Relaxed structures: Mn2RuZnN

One point defect at a time was put into Mn2RuZnN: N vacancy; Ru vacancy. The perfect cell has 40 atoms. Its lattice was held, and the atoms relaxed.

Mn2RuZnN (P4/mmm), spin-polarized, relaxed in r2SCAN:
{"group": "P4/mmm", "cell": {"a": 3.892, "c": 4.046}, "sites": [["Mn", "2e", 0, 0.5, 0.5], ["N", "1b", 0, 0, 0.5], ["Ru", "1a", 0, 0, 0], ["Zn", "1c", 0.5, 0.5, 0]]}

A neutral N vacancy in Mn2RuZnN (P4/mmm), 40-atom cell, spin-polarized, relaxed in r2SCAN:
{"group": "I4/mmm", "cell": {"a": 7.783, "c": 16.183}, "sites": [["Mn", "8i", 0, 0.243, 0], ["Mn", "8j", 0, 0.2501, 0.5], ["Mn", "16n", 0, 0.2494, 0.2533], ["N", "2b", 0, 0, 0.5], ["N", "4c", 0, 0.5, 0], ["N", "4d", 0, 0.5, 0.25], ["N", "4e", 0, 0, 0.2413], ["Ru", "4e", 0, 0, 0.1161], ["Ru", "4e", 0, 0, 0.3737], ["Ru", "8g", 0, 0.5, 0.1244], ["Zn", "16m", 0.2484, 0.2484, 0.1241]]}

A neutral N vacancy in Mn2RuZnN (P4/mmm), 40-atom cell, spin-polarized, relaxed in PBEsol:
{"group": "I4/mmm", "cell": {"a": 7.527, "c": 15.973}, "sites": [["Mn", "8i", 0, 0.2422, 0], ["Mn", "8j", 0, 0.25, 0.5], ["Mn", "16n", 0, 0.2495, 0.2534], ["N", "2b", 0, 0, 0.5], ["N", "4c", 0, 0.5, 0], ["N", "4d", 0, 0.5, 0.25], ["N", "4e", 0, 0, 0.2408], ["Ru", "4e", 0, 0, 0.1156], ["Ru", "4e", 0, 0, 0.3737], ["Ru", "8g", 0, 0.5, 0.1246], ["Zn", "16m", 0.2489, 0.2489, 0.1245]]}

A neutral Ru vacancy in Mn2RuZnN (P4/mmm), 40-atom cell, spin-polarized, relaxed in r2SCAN:
{"group": "I4/mmm", "cell": {"a": 7.783, "c": 16.183}, "sites": [["Mn", "16n", 0, 0.2485, 0.1248], ["Mn", "16n", 0, 0.2494, 0.3758], ["N", "4e", 0, 0, 0.1164], ["N", "4e", 0, 0, 0.3735], ["N", "8g", 0, 0.5, 0.1253], ["Ru", "2b", 0, 0, 0.5], ["Ru", "4c", 0, 0.5, 0], ["Ru", "4d", 0, 0.5, 0.25], ["Ru", "4e", 0, 0, 0.2447], ["Zn", "8f", 0.25, 0.25, 0.25], ["Zn", "8h", 0.2455, 0.2455, 0.5]]}

A neutral Ru vacancy in Mn2RuZnN (P4/mmm), 40-atom cell, spin-polarized, relaxed in PBEsol:
{"group": "I4/mmm", "cell": {"a": 7.527, "c": 15.973}, "sites": [["Mn", "16n", 0, 0.249, 0.1266], ["Mn", "16n", 0, 0.2497, 0.3756], ["N", "4e", 0, 0, 0.118], ["N", "4e", 0, 0, 0.3739], ["N", "8g", 0, 0.5, 0.1252], ["Ru", "2b", 0, 0, 0.5], ["Ru", "4c", 0, 0.5, 0], ["Ru", "4d", 0, 0.5, 0.25], ["Ru", "4e", 0, 0, 0.2443], ["Zn", "8f", 0.25, 0.25, 0.25], ["Zn", "8h", 0.2475, 0.2475, 0]]}
